Computed properties of HfAuZnIn (F-43m)

HfAuZnIn was derived from ScAuZnIn (F-43m) by replacing Sc by Hf.

How was it computed?
Our DFT code relaxed the cell in r2SCAN, with our DFT code's soft PAW datasets, plane waves to 500 eV, Gaussian smearing of 0.1 eV. A copy was also relaxed with PBEsol (our DFT code).

Computing times, on virtual CPUs of a shared AMD EPYC server
Method | k-points | One run
r2SCAN (our DFT code) | 10×10×10 | 43 s on 1 CPU
PBEsol (our DFT code) | 10×10×10 | 29 s on 1 CPU
r2SCAN+rVV10 (VASP) | 10×10×10 | not given
SCAN+rVV10 (VASP) | 10×10×10 | not given
HSE06 (our DFT code) | 8×8×8 | 53 s on 4 CPUs
One run is the wall time to compute the 4-atom cell from scratch, at fixed geometry with those k-points, plus any analysis of its bands, orbitals and charges, which differs between methods.

The plasma energy is the unscreened one, from the bands' slopes on the Fermi surface, which was sampled on a fine grid of its own, and not on the k-mesh. It is not the plasmon's energy, which is shifted by transitions between bands. Among metals that have been measured, Drude fits to optical data mostly come within 10% of such values for simple and noble metals. They are up to about 40% lower for transition metals and their compounds, and lower still for strongly correlated ones. Spin-orbit coupling can matter with Au and Hf: in tests on metals with 5d elements, it lowered the plasma energy by 5% typically and 17% at most. The resistivity is only the part that phonons cause in a perfect, ordered crystal, by the Boltzmann equation with harmonic phonons and no thermal expansion. ABINIT's is scaled to our DFT code's PBEsol plasma energy. In tests, half of 74 compounds measured 1.1 to 2 times r2SCAN's value, or 1.2 to 2.1 times PBEsol's, in part from their defects. A quarter measured more, carbides often several times as much, and a few about a third less than was computed. Spin-orbit coupling is left out, and can matter with Au or Hf: in tests with Ta, W, Re, Ir and Pt, leaving it out put the resistivity 4 to 36% low.

Where are the atoms?
data_HfAuZnIn
_symmetry_space_group_name_H-M 'F-43m'
_symmetry_Int_Tables_number 216
_cell_length_a 6.674
_cell_length_b 6.674
_cell_length_c 6.674
_cell_angle_alpha 90
_cell_angle_beta 90
_cell_angle_gamma 90
loop_
_atom_site_label
_atom_site_fract_x
_atom_site_fract_y
_atom_site_fract_z
Hf1 0 0 0
Zn1 0.25 0.25 0.75
In1 0 0 0.5
Au1 0.25 0.25 0.25

What does the calculation predict?
Method | Formation energy (eV/atom) | Volume per atom (Å³) | Resistivity from phonons at 300 K (mean over directions), in μΩ cm | Drude plasma energy (mean over directions), in eV
r2SCAN | −0.202 | 18.58 | 54.4 | 3.82
PBEsol | −0.212 | 18.25 | 50.6 | 3.50

It has no band gap in r2SCAN. It has none in HSE06 either. In ABINIT, PBEsol gives a resistivity from phonons at 300 K (mean over directions) of 59.3 μΩ cm (while in our DFT code it gives 50.6 μΩ cm).

What is known of its stability?
At 0 K, r2SCAN finds no imaginary vibration in a supercell of 256 atoms, though the machine-learned potential PET-OMAD-S finds almost no stiffness against one strain.